Relaxed structures: Ga2O3

Films of Ga2O3 with (001) faces were cut to different thicknesses. Each has the bulk's composition, and bare surfaces. The in-plane lattice was held at the bulk's, and all atoms relaxed.

The (001) surface of Ga2O3 (C2/m), 5.6 Å film, relaxed in LDA:
10
Lattice="3.0158 0 0 -1.5079 6.0672 0 0 0 17.8914" pbc="T T F"
O 0 1.602 6.674
O 0 4.929 7.014
Ga 1.508 6.007 7.314
Ga 0 3.096 7.638
O 1.508 3.196 8.699
O 0 0.137 9.193
Ga 1.508 0.238 10.253
Ga 1.508 3.394 10.578
O 0 4.472 10.878
O 1.508 1.732 11.218

The (001) surface of Ga2O3 (C2/m), 11.2 Å film, relaxed in LDA:
20
Lattice="3.0158 0 0 -1.5079 6.0672 0 0 0 23.4776" pbc="T T F"
O 0 1.51 6.603
O 0 4.94 7.209
Ga 0 3.042 7.499
Ga 1.508 6.044 7.528
O 1.508 2.959 8.549
O 0 0.379 9.389
Ga 1.508 3.412 10.298
O 0 4.391 10.472
Ga 1.508 0.227 10.556
O 1.508 1.966 11.41
O 0 0.001 12.068
Ga 0 1.74 12.922
O 0 3.643 13.005
Ga 1.508 4.622 13.18
O 1.508 1.588 14.089
O 1.508 5.075 14.928
Ga 1.508 1.989 15.95
Ga 0 4.992 15.978
O 0 3.094 16.269
O 1.508 0.457 16.875

The (001) surface of Ga2O3 (C2/m), 16.8 Å film, relaxed in LDA:
30
Lattice="3.0158 0 0 -1.5079 6.0672 0 0 0 29.0639" pbc="T T F"
O 0 1.52 6.61
O 0 4.957 7.22
Ga 0 3.058 7.495
Ga 1.508 6.061 7.546
O 1.508 2.972 8.544
O 0 0.379 9.411
Ga 1.508 3.438 10.287
O 0 4.385 10.49
Ga 1.508 0.208 10.588
O 1.508 1.994 11.401
O 1.508 6.062 12.065
Ga 0 1.795 12.824
O 0 3.706 13.101
Ga 1.508 4.722 13.344
O 1.508 1.465 13.96
O 1.508 5.202 15.104
Ga 1.508 1.945 15.72
O 0 2.961 15.963
Ga 0 4.872 16.24
O 1.508 0.605 16.998
O 1.508 4.673 17.662
Ga 0 0.392 18.476
O 0 2.282 18.574
Ga 1.508 3.229 18.777
O 1.508 0.221 19.652
O 1.508 3.695 20.519
Ga 1.508 0.606 21.518
Ga 0 3.609 21.568
O 0 1.71 21.844
O 0 5.147 22.454

The (001) surface of Ga2O3 (C2/m), 22.3 Å film, relaxed in LDA:
40
Lattice="3.0158 0 0 -1.5079 6.0672 0 0 0 34.6501" pbc="T T F"
O 0 1.541 6.614
O 0 4.979 7.223
Ga 0 3.08 7.497
Ga 0 0.015 7.551
O 1.508 2.994 8.545
O 0 0.397 9.416
Ga 1.508 3.459 10.288
O 0 4.403 10.494
Ga 1.508 0.225 10.593
O 1.508 2.014 11.4
O 0 0.012 12.069
Ga 0 1.818 12.817
O 0 3.728 13.11
Ga 1.508 4.747 13.36
O 1.508 1.476 13.949
O 1.508 5.203 15.127
Ga 1.508 1.965 15.702
O 0 2.953 15.971
Ga 0 4.846 16.272
O 1.508 0.634 16.986
O 1.508 4.666 17.664
Ga 0 0.454 18.378
O 0 2.347 18.679
Ga 1.508 3.335 18.948
O 1.508 0.097 19.523
O 1.508 3.824 20.701
Ga 1.508 0.553 21.29
O 0 1.572 21.54
Ga 0 3.482 21.834
O 0 5.288 22.581
O 1.508 3.286 23.25
Ga 1.508 5.075 24.057
O 0 0.897 24.156
Ga 1.508 1.841 24.362
O 0 4.903 25.234
O 1.508 2.306 26.105
Ga 0 5.285 27.1
Ga 0 2.22 27.153
O 0 0.321 27.427
O 0 3.759 28.036
